Relaxed structures: La5Ge2Te

One point defect at a time was put into La5Ge2Te: Ge vacancy; Te vacancy; Te interstitial. The perfect cell has 32 atoms. Its lattice was held, and the atoms relaxed.

La5Ge2Te (Fmmm), relaxed in PBEsol:
{"group": "Fmmm", "cell": {"a": 11.555, "b": 11.555, "c": 13.83}, "sites": [["Ge", "8g", 0.1475, 0, 0], ["Ge", "8h", 0, 0.149, 0.5], ["La", "8e", 0.25, 0.25, 0], ["La", "16m", 0, 0.1518, 0.1422], ["La", "16n", 0.1521, 0, 0.3588], ["Te", "8f", 0.25, 0.25, 0.25]]}

A neutral Ge vacancy in La5Ge2Te (Fmmm), 32-atom cell, relaxed in PBEsol:
{"group": "Amm2", "cell": {"a": 11.555, "b": 13.83, "c": 11.555}, "sites": [["Ge", "2a", 0, 0, 0.1001], ["Ge", "2b", 0.5, 0, 0.6003], ["Ge", "2b", 0.5, 0, 0.8957], ["Ge", "4c", 0.1506, 0, 0.7505], ["Ge", "4c", 0.3506, 0, 0.2525], ["La", "4c", 0.2464, 0, 0.4996], ["La", "4c", 0.2507, 0, 0.9993], ["La", "4d", 0, 0.1425, 0.6069], ["La", "4d", 0, 0.1439, 0.8981], ["La", "4e", 0.5, 0.14, 0.0972], ["La", "4e", 0.5, 0.1429, 0.4046], ["La", "8f", 0.1468, 0.1401, 0.2484], ["La", "8f", 0.3468, 0.1435, 0.7476], ["Te", "8f", 0.2491, 0.2497, 0.5009]]}

A neutral Te vacancy in La5Ge2Te (Fmmm), 32-atom cell, relaxed in PBEsol:
{"group": "C222", "cell": {"a": 11.555, "b": 13.83, "c": 11.555}, "sites": [["Ge", "4k", 0.25, 0.25, 0.099], ["Ge", "4k", 0.25, 0.25, 0.4003], ["Ge", "8l", 0.0956, 0.2413, 0.754], ["La", "4g", 0, 0.1911, 0], ["La", "4h", 0, 0.25, 0.5], ["La", "8l", 0.095, 0.3876, 0.2437], ["La", "8l", 0.1069, 0.1041, 0.2604], ["La", "8l", 0.2299, 0.3873, 0.901], ["La", "8l", 0.2488, 0.3903, 0.6011], ["Te", "2b", 0, 0.5, 0], ["Te", "2c", 0, 0.5, 0.5], ["Te", "2d", 0, 0, 0.5]]}

A neutral Te interstitial in La5Ge2Te (Fmmm), 32-atom cell, relaxed in PBEsol:
33
Lattice="-4.0853 -4.0853 -6.915 -4.0853 -4.0853 6.915 -8.1706 8.1706 0" pbc="T T T"
La -5.257 -1.172 -5.09
La -11.009 1.247 -4.946
Te -8.202 0.069 -3.581
Te -12.187 4.054 -3.581
La -8.646 -4.561 -2.354
La -6.647 -2.562 -2.038
La -9.325 2.931 -2.042
La -2.885 -1.5 -1.942
La -11.113 -1.198 -1.936
La -13.454 1.143 -1.936
La -5.585 1.2 -1.942
Ge -6.914 -5.264 -0.06
Ge -9.35 -2.828 -0.06
Ge -13.62 -1.364 -0.132
La -8.176 -0.003 -0.108
Ge -10.999 1.257 -0.098
La -12.259 4.08 -0.108
Ge -6.99 2.906 0.06
Ge -9.35 5.266 0.06
Ge -5.15 -1.065 0.261
Ge -3.224 0.861 0.868
La -11.11 -1.283 1.774
La -13.539 1.146 1.774
La -6.969 -2.884 1.95
La -9.474 2.782 1.949
La -2.703 -1.634 2.252
La -5.72 1.382 2.252
Te -8.477 -0.021 3.302
Te -12.277 3.779 3.302
La -11.177 1.079 4.868
Te -6.607 -2.522 5.145
La -4.237 -4.017 6.749
La -8.102 -0.152 6.749
